Relaxed structures: LiFeP

A uniaxial stress strained LiFeP along [001]. Positive strain is tensile. The atoms and the rest of the lattice relaxed, so that the only stress is the imposed one.

LiFeP (P4/nmm), relaxed in LDA (VASP):
{"group": "P4/nmm", "origin": 2, "cell": {"a": 3.622, "c": 5.748}, "sites": [["Fe", "2a", 0.25, 0.75, 0], ["Li", "2c", 0.25, 0.25, 0.6554], ["P", "2c", 0.25, 0.25, 0.2095]]}

LiFeP (P4/nmm), relaxed in vdW-DF2 (SIESTA):
{"group": "P4/nmm", "origin": 2, "cell": {"a": 3.785, "c": 5.931}, "sites": [["Fe", "2a", 0.25, 0.75, 0], ["Li", "2c", 0.25, 0.25, 0.6527], ["P", "2c", 0.25, 0.25, 0.2129]]}

LiFeP (P4/nmm), -3% uniaxial strain along [001], relaxed in r2SCAN (our DFT code):
{"group": "P4/nmm", "origin": 2, "cell": {"a": 3.693, "c": 5.667}, "sites": [["Fe", "2a", 0.25, 0.75, 0], ["Li", "2c", 0.25, 0.25, 0.6543], ["P", "2c", 0.25, 0.25, 0.2057]]}

LiFeP (P4/nmm), -3% uniaxial strain along [001], relaxed in PBEsol (our DFT code):
{"group": "P4/nmm", "origin": 2, "cell": {"a": 3.667, "c": 5.649}, "sites": [["Fe", "2a", 0.25, 0.75, 0], ["Li", "2c", 0.25, 0.25, 0.6549], ["P", "2c", 0.25, 0.25, 0.2091]]}

LiFeP (P4/nmm), -3% uniaxial strain along [001], relaxed in LDA (VASP):
{"group": "P4/nmm", "origin": 2, "cell": {"a": 3.645, "c": 5.575}, "sites": [["Fe", "2a", 0.25, 0.75, 0], ["Li", "2c", 0.25, 0.25, 0.6567], ["P", "2c", 0.25, 0.25, 0.2113]]}

LiFeP (P4/nmm), -1.5% uniaxial strain along [001], relaxed in r2SCAN (our DFT code):
{"group": "P4/nmm", "origin": 2, "cell": {"a": 3.682, "c": 5.755}, "sites": [["Fe", "2a", 0.25, 0.75, 0], ["Li", "2c", 0.25, 0.25, 0.6537], ["P", "2c", 0.25, 0.25, 0.2049]]}

LiFeP (P4/nmm), -1.5% uniaxial strain along [001], relaxed in PBEsol (our DFT code):
{"group": "P4/nmm", "origin": 2, "cell": {"a": 3.655, "c": 5.736}, "sites": [["Fe", "2a", 0.25, 0.75, 0], ["Li", "2c", 0.25, 0.25, 0.6543], ["P", "2c", 0.25, 0.25, 0.2085]]}

LiFeP (P4/nmm), -1.5% uniaxial strain along [001], relaxed in LDA (VASP):
{"group": "P4/nmm", "origin": 2, "cell": {"a": 3.632, "c": 5.662}, "sites": [["Fe", "2a", 0.25, 0.75, 0], ["Li", "2c", 0.25, 0.25, 0.6559], ["P", "2c", 0.25, 0.25, 0.2106]]}

LiFeP (P4/nmm), +1.5% uniaxial strain along [001], relaxed in r2SCAN (our DFT code):
{"group": "P4/nmm", "origin": 2, "cell": {"a": 3.663, "c": 5.93}, "sites": [["Fe", "2a", 0.25, 0.75, 0], ["Li", "2c", 0.25, 0.25, 0.654], ["P", "2c", 0.25, 0.25, 0.2026]]}

LiFeP (P4/nmm), +1.5% uniaxial strain along [001], relaxed in PBEsol (our DFT code):
{"group": "P4/nmm", "origin": 2, "cell": {"a": 3.637, "c": 5.911}, "sites": [["Fe", "2a", 0.25, 0.75, 0], ["Li", "2c", 0.25, 0.25, 0.6543], ["P", "2c", 0.25, 0.25, 0.2059]]}

LiFeP (P4/nmm), +1.5% uniaxial strain along [001], relaxed in LDA (VASP):
{"group": "P4/nmm", "origin": 2, "cell": {"a": 3.613, "c": 5.834}, "sites": [["Fe", "2a", 0.25, 0.75, 0], ["Li", "2c", 0.25, 0.25, 0.6554], ["P", "2c", 0.25, 0.25, 0.2082]]}

LiFeP (P4/nmm), +3% uniaxial strain along [001], relaxed in r2SCAN (our DFT code):
{"group": "P4/nmm", "origin": 2, "cell": {"a": 3.655, "c": 6.018}, "sites": [["Fe", "2a", 0.25, 0.75, 0], ["Li", "2c", 0.25, 0.25, 0.6549], ["P", "2c", 0.25, 0.25, 0.2011]]}

LiFeP (P4/nmm), +3% uniaxial strain along [001], relaxed in PBEsol (our DFT code):
{"group": "P4/nmm", "origin": 2, "cell": {"a": 3.629, "c": 5.998}, "sites": [["Fe", "2a", 0.25, 0.75, 0], ["Li", "2c", 0.25, 0.25, 0.655], ["P", "2c", 0.25, 0.25, 0.2042]]}

LiFeP (P4/nmm), +3% uniaxial strain along [001], relaxed in LDA (VASP):
{"group": "P4/nmm", "origin": 2, "cell": {"a": 3.605, "c": 5.92}, "sites": [["Fe", "2a", 0.25, 0.75, 0], ["Li", "2c", 0.25, 0.25, 0.6558], ["P", "2c", 0.25, 0.25, 0.2066]]}

LiFeP (P4/nmm), +3% uniaxial strain along [001], relaxed in vdW-DF2 (SIESTA):
{"group": "P4/nmm", "origin": 2, "cell": {"a": 3.766, "c": 6.109}, "sites": [["Fe", "2a", 0.25, 0.75, 0], ["Li", "2c", 0.25, 0.25, 0.653], ["P", "2c", 0.25, 0.25, 0.2105]]}

LiFeP (P4/nmm), +3% uniaxial strain along [001], other dimensions held, relaxed in r2SCAN (our DFT code):
{"group": "P4/nmm", "origin": 2, "cell": {"a": 3.672, "c": 6.018}, "sites": [["Fe", "2a", 0.25, 0.75, 0], ["Li", "2c", 0.25, 0.25, 0.6554], ["P", "2c", 0.25, 0.25, 0.1997]]}

LiFeP (P4/nmm), +3% uniaxial strain along [001], other dimensions held, relaxed in PBEsol (our DFT code):
{"group": "P4/nmm", "origin": 2, "cell": {"a": 3.645, "c": 5.998}, "sites": [["Fe", "2a", 0.25, 0.75, 0], ["Li", "2c", 0.25, 0.25, 0.6555], ["P", "2c", 0.25, 0.25, 0.2029]]}

LiFeP (P4/nmm), +3% uniaxial strain along [001], other dimensions held, relaxed in LDA (VASP):
{"group": "P4/nmm", "origin": 2, "cell": {"a": 3.622, "c": 5.92}, "sites": [["Fe", "2a", 0.25, 0.75, 0], ["Li", "2c", 0.25, 0.25, 0.6564], ["P", "2c", 0.25, 0.25, 0.2051]]}
